Relaxed structures: Li2ZrF6

In Li2ZrF6, every Zr atom was replaced by Sn or Hf. Each began in the structure of Li2ZrF6, and the atoms and the lattice relaxed within its symmetry.

Li2ZrF6 (P-31m), relaxed in LDA (SIESTA):
{"group": "P-31m", "cell": {"a": 4.859, "c": 4.558}, "sites": [["F", "6k", 0, 0.3345, 0.2583], ["Li", "2d", "1/3", "2/3", 0.5], ["Zr", "1a", 0, 0, 0]]}

Li2SnF6 (P-31m), relaxed in LDA (SIESTA):
{"group": "P-31m", "cell": {"a": 4.851, "c": 4.479}, "sites": [["F", "6k", 0, 0.3345, 0.2568], ["Li", "2d", "1/3", "2/3", 0.5], ["Sn", "1a", 0, 0, 0]]}

Li2HfF6 (P-31m), relaxed in PBEsol (VASP):
{"group": "P-31m", "cell": {"a": 4.952, "c": 4.605}, "sites": [["F", "6k", 0, 0.327, 0.2548], ["Hf", "1a", 0, 0, 0], ["Li", "2d", "1/3", "2/3", 0.5]]}

Li2HfF6 (P-31m), relaxed in LDA (SIESTA):
{"group": "P-31m", "cell": {"a": 4.841, "c": 4.532}, "sites": [["F", "6k", 0, 0.3323, 0.2566], ["Hf", "1a", 0, 0, 0], ["Li", "2d", "1/3", "2/3", 0.5]]}
